Relaxed structures: TaVN2

The amount of C in TaVN2 was varied, by putting it in place of one N atom (site 2 of 6) in cells of 24 and 12 atoms. In each cell the atoms and the lattice relaxed.

TaVN2 (Cm), relaxed in PBE (VASP):
{"group": "Cm", "cell": {"a": 10.175, "b": 5.639, "c": 5.086, "beta": 119.98}, "sites": [["N", "2a", 0.1926, 0.5, 0.3778], ["N", "2a", 0.199, 0, 0.3886], ["N", "2a", 0.3052, 0.5, 0.0079], ["N", "2a", 0.3115, 0, 0.0084], ["N", "2a", 0.4957, 0.5, 0.6], ["N", "2a", 0.496, 0, 0.6173], ["Ta", "2a", 0.5, 0.5, 0.9991], ["Ta", "4b", 0.1666, 0.2509, 0.6665], ["V", "2a", 0.5, 0, 0.0015], ["V", "4b", 0.3335, 0.2485, 0.3333]]}

C substituting for N (site 2 of 6) in TaVN2 (Cm), 8.33% C, relaxed in r2SCAN (VASP):
24
Lattice="0 -5.6261 0 5.0615 2.813 0.0009 0.0016 -2.813 8.8038" pbc="T T T"
C 1.929 -2.813 0.05
Ta 5.051 -2.813 0.007
N 1.991 0 0.04
V 2.526 -4.218 1.464
V 2.526 -1.408 1.464
N 4.037 -2.813 1.735
N 4.072 0 1.662
N 1.566 -2.813 2.67
N 1.592 0 2.71
Ta 5.061 -1.401 2.939
Ta 5.061 1.401 2.939
Ta 2.529 -2.813 4.412
N 4.521 -2.813 4.444
V 2.534 0 4.389
N 4.459 0 4.431
V 0.006 -7.025 5.866
V 0.006 -4.227 5.866
N 1.553 -5.626 6.035
N 1.495 -2.813 6.118
N 4.11 0 7.045
N 4.142 -2.813 7.102
Ta 2.535 -4.229 7.332
Ta 2.535 -1.397 7.332
V 5.041 -2.813 8.804

C substituting for N (site 2 of 6) in TaVN2 (Cm), 8.33% C, relaxed in PBE (VASP):
24
Lattice="0 -5.6468 0 5.0818 2.8234 0.0007 0.0013 -2.8234 8.838" pbc="T T T"
Ta 5.07 -2.823 0.007
N 2 0 0.042
C 1.943 -2.823 0.052
V 2.538 -4.235 1.471
V 2.538 -1.412 1.471
N 4.051 -2.823 1.741
N 4.087 0 1.667
N 1.572 -2.823 2.676
N 1.599 0 2.719
Ta 5.081 -1.406 2.949
Ta 5.081 1.406 2.949
Ta 2.538 -2.823 4.429
V 2.543 0 4.407
N 4.477 0 4.45
N 4.54 -2.823 4.462
V 0.005 -7.051 5.888
V 0.005 -4.243 5.888
N 1.556 -5.647 6.06
N 1.497 -2.823 6.142
N 4.159 -2.823 7.128
N 4.126 0 7.07
Ta 2.545 -4.244 7.362
Ta 2.545 -1.402 7.362
V 5.064 -2.823 8.836

C substituting for N (site 2 of 6) in TaVN2 (Cm), 16.7% C, relaxed in r2SCAN (VASP):
12
Lattice="-2.53 0 4.4212 0 -5.6309 0 2.5282 2.8154 4.4202" pbc="T T T"
Ta 0.002 -4.213 2.945
Ta 0.002 -1.418 2.945
Ta 2.518 -2.815 4.432
V 2.504 0 4.411
C -0.608 -2.815 4.468
N -0.541 0 4.462
V 0.001 -1.412 5.888
V 0.001 1.412 5.888
N 1.549 0 6.07
N 1.498 -2.815 6.153
N -0.952 -2.815 7.092
N -0.927 0 7.135

C substituting for N (site 2 of 6) in TaVN2 (Cm), 16.7% C, relaxed in PBE (VASP):
12
Lattice="-2.5401 0 4.4376 0 -5.6513 0 2.5381 2.8257 4.4365" pbc="T T T"
Ta 0.001 -4.229 2.956
Ta 0.001 -1.423 2.956
Ta 2.526 -2.826 4.447
V 2.516 0 4.427
C -0.605 -2.826 4.486
N -0.543 0 4.48
V 0.001 -1.416 5.911
V 0.001 1.416 5.911
N 1.553 0 6.093
N 1.501 -2.826 6.176
N -0.957 -2.826 7.114
N -0.931 0 7.161
